Relaxed structures: CdSn4Se5

Films of CdSn4Se5 were cut with (001), (100) or (110) faces. Each has the bulk's composition, and bare surfaces. Indices refer to the conventional cell of the ordered crystal (I4/mmm). On the cubic axes of the simpler crystal in which Cd and Sn aren't told apart, (001) is of the type {100}, (100) is of the type {110} and (110) is of the type {100}. The in-plane lattice was held at the bulk's, and all atoms relaxed.

CdSn4Se5 (I4/mmm), relaxed in r2SCAN+SOC:
{"group": "I4/mmm", "cell": {"a": 4.237, "c": 29.772}, "sites": [["Cd", "2a", 0, 0, 0], ["Se", "2b", 0, 0, 0.5], ["Se", "4e", 0, 0, 0.0927], ["Se", "4e", 0, 0, 0.2981], ["Sn", "4e", 0, 0, 0.2019], ["Sn", "4e", 0, 0, 0.4048]]}

The (001) surface of CdSn4Se5 (I4/mmm), 14.7 Å film, relaxed in r2SCAN:
10
Lattice="4.2383 0 0 0 4.2383 0 0 0 24.7466" pbc="T T F"
Se 0 0 6.539
Sn 2.119 2.119 6.558
Sn 0 0 9.382
Se 2.119 2.119 9.397
Se 0 0 12.373
Cd 2.119 2.119 12.373
Se 2.119 2.119 15.349
Sn 0 0 15.365
Se 0 0 18.208
Sn 2.119 2.119 18.189

The (001) surface of CdSn4Se5 (I4/mmm), 14.7 Å film, relaxed in PBEsol:
10
Lattice="4.1786 0 0 0 4.1786 0 0 0 24.7466" pbc="T T F"
Se 0 0 6.578
Sn 2.089 2.089 6.623
Sn 0 0 9.427
Se 2.089 2.089 9.452
Se 0 0 12.373
Cd 2.089 2.089 12.373
Sn 0 0 15.32
Se 2.089 2.089 15.294
Sn 2.089 2.089 18.124
Se 0 0 18.169

The (100) surface of CdSn4Se5 (I4/mmm), 8.4 Å film, relaxed in r2SCAN:
40
Lattice="29.7872 0 0 0 4.2383 0 0 0 19.2687" pbc="T T F"
Se 0 2.119 5.321
Sn 2.813 2.119 5.335
Sn 26.974 2.119 5.335
Se 6.117 2.119 6.337
Se 23.67 2.119 6.337
Sn 8.875 2.119 6.539
Sn 20.912 2.119 6.539
Cd 0 0 7.084
Se 2.836 0 7.11
Se 26.951 0 7.11
Se 12.386 2.119 7.531
Se 17.401 2.119 7.531
Sn 5.816 0 8.106
Sn 23.971 0 8.106
Se 8.811 0 8.324
Se 20.976 0 8.324
Cd 14.894 2.119 8.284
Se 0 2.119 9.23
Sn 11.957 0 9.287
Sn 17.83 0 9.287
Se 14.894 0 10.038
Sn 2.937 2.119 9.981
Sn 26.85 2.119 9.981
Se 6.082 2.119 10.945
Se 23.705 2.119 10.945
Cd 0 0 10.985
Sn 9.077 2.119 11.163
Sn 20.71 2.119 11.163
Se 2.507 0 11.737
Se 27.28 0 11.737
Se 12.057 2.119 12.159
Cd 14.894 2.119 12.184
Se 17.73 2.119 12.159
Sn 6.019 0 12.73
Sn 23.769 0 12.73
Se 8.777 0 12.932
Se 21.01 0 12.932
Sn 12.08 0 13.933
Se 14.894 0 13.947
Sn 17.707 0 13.933

The (100) surface of CdSn4Se5 (I4/mmm), 8.4 Å film, relaxed in PBEsol:
40
Lattice="29.309 0 0 0 4.1786 0 0 0 19.2687" pbc="T T F"
Se 0 2.089 5.339
Sn 2.848 2.089 5.524
Sn 26.461 2.089 5.524
Se 6.004 2.089 6.385
Se 23.305 2.089 6.385
Sn 8.775 2.089 6.696
Sn 20.534 2.089 6.696
Cd 0 0 7.073
Se 2.8 0 7.316
Se 26.509 0 7.316
Se 12.154 2.089 7.557
Se 17.155 2.089 7.557
Sn 5.715 0 8.189
Sn 23.594 0 8.189
Cd 14.654 2.089 8.316
Se 8.69 0 8.498
Se 20.619 0 8.498
Se 0 2.089 9.2
Sn 11.759 0 9.349
Sn 17.55 0 9.349
Sn 2.896 2.089 9.92
Sn 26.413 2.089 9.92
Se 14.654 0 10.069
Se 5.965 2.089 10.771
Se 23.344 2.089 10.771
Cd 0 0 10.953
Sn 8.939 2.089 11.08
Sn 20.37 2.089 11.08
Se 2.5 0 11.711
Se 26.809 0 11.711
Se 11.854 2.089 11.952
Se 17.455 2.089 11.952
Cd 14.654 2.089 12.196
Sn 5.879 0 12.572
Sn 23.43 0 12.572
Se 8.65 0 12.884
Se 20.659 0 12.884
Sn 11.807 0 13.745
Sn 17.502 0 13.745
Se 14.654 0 13.93

The (110) surface of CdSn4Se5 (I4/mmm), 11.8 Å film, relaxed in r2SCAN:
40
Lattice="5.9938 0 0 -2.9969 14.8936 0 0 0 21.8653" pbc="T T F"
Sn 2.997 6.064 6.338
Sn 0 8.829 6.338
Sn 0 2.782 6.355
Sn 2.997 12.111 6.355
Se 2.997 2.623 6.549
Se 0 6.01 6.468
Se 2.997 8.884 6.468
Se 0 12.271 6.549
Se 0 0 6.739
Cd 2.997 0 6.891
Se 2.997 5.919 9.023
Se 0 8.974 9.023
Se 0 2.942 9.06
Se 2.997 11.952 9.06
Sn 0 5.928 9.199
Sn 2.997 8.966 9.199
Sn 2.997 2.924 9.274
Sn 0 11.969 9.274
Cd 0 0 9.44
Se 2.997 0 9.701
Se 0 0 12.165
Cd 2.997 0 12.425
Sn 0 2.924 12.591
Sn 2.997 11.969 12.591
Sn 2.997 5.928 12.666
Sn 0 8.966 12.666
Se 2.997 2.942 12.805
Se 0 5.919 12.842
Se 2.997 8.974 12.842
Se 0 11.952 12.805
Cd 0 0 14.974
Se 2.997 0 15.127
Se 0 2.623 15.317
Se 2.997 12.271 15.317
Se 2.997 6.01 15.397
Se 0 8.884 15.397
Sn 2.997 2.782 15.51
Sn 0 6.064 15.527
Sn 2.997 8.829 15.527
Sn 0 12.111 15.51

The (110) surface of CdSn4Se5 (I4/mmm), 11.8 Å film, relaxed in PBEsol:
40
Lattice="5.9094 0 0 -2.9547 14.6545 0 0 0 21.8653" pbc="T T F"
Sn 0 2.816 6.547
Se 0 5.885 6.538
Se 2.955 8.769 6.538
Sn 2.955 11.839 6.547
Se 2.955 2.653 6.572
Sn 2.955 5.917 6.561
Sn 0 8.738 6.561
Se 0 12.002 6.572
Se 0 0 6.733
Cd 2.955 0 6.912
Se 0 2.873 9.291
Sn 2.955 2.862 9.349
Sn 0 5.842 9.318
Se 2.955 5.836 9.292
Se 0 8.819 9.292
Sn 2.955 8.813 9.318
Sn 0 11.793 9.349
Se 2.955 11.782 9.291
Cd 0 0 9.425
Se 2.955 0 9.698
Se 0 0 12.168
Cd 2.955 0 12.441
Sn 0 2.862 12.516
Sn 2.955 5.842 12.548
Sn 0 8.813 12.548
Sn 2.955 11.793 12.516
Se 2.955 2.873 12.575
Se 0 5.836 12.574
Se 2.955 8.819 12.574
Se 0 11.782 12.575
Cd 0 0 14.954
Se 2.955 0 15.132
Se 0 2.653 15.293
Sn 2.955 2.816 15.318
Sn 0 5.917 15.305
Se 2.955 5.885 15.327
Sn 2.955 8.738 15.305
Se 0 8.769 15.327
Sn 0 11.839 15.318
Se 2.955 12.002 15.293

The (110) surface of CdSn4Se5 (I4/mmm), 11.8 Å film, relaxed in r2SCAN+SOC:
40
Lattice="5.9917 0 0 -2.9959 14.8905 0 0 0 21.8653" pbc="T T F"
Sn 2.996 6.065 6.339
Sn 0 8.825 6.339
Sn 0 2.782 6.359
Sn 2.996 12.109 6.359
Se 0 6.008 6.469
Se 2.996 8.882 6.469
Se 2.996 2.622 6.55
Se 0 12.269 6.55
Se 0 0 6.742
Cd 2.996 0 6.892
Se 2.996 5.918 9.023
Se 0 8.973 9.023
Se 0 2.941 9.062
Se 2.996 11.949 9.062
Sn 0 5.925 9.2
Sn 2.996 8.966 9.2
Sn 2.996 2.924 9.272
Sn 0 11.967 9.272
Cd 0 0 9.444
Se 2.996 0 9.704
Se 0 0 12.161
Cd 2.996 0 12.421
Sn 0 2.924 12.593
Sn 2.996 11.967 12.593
Sn 2.996 5.925 12.666
Sn 0 8.966 12.666
Se 2.996 2.941 12.803
Se 0 5.918 12.843
Se 2.996 8.973 12.843
Se 0 11.949 12.803
Cd 0 0 14.974
Se 2.996 0 15.123
Se 0 2.622 15.315
Se 2.996 12.269 15.315
Se 2.996 6.008 15.396
Se 0 8.882 15.396
Sn 2.996 2.782 15.507
Sn 0 6.065 15.526
Sn 2.996 8.825 15.526
Sn 0 12.109 15.507
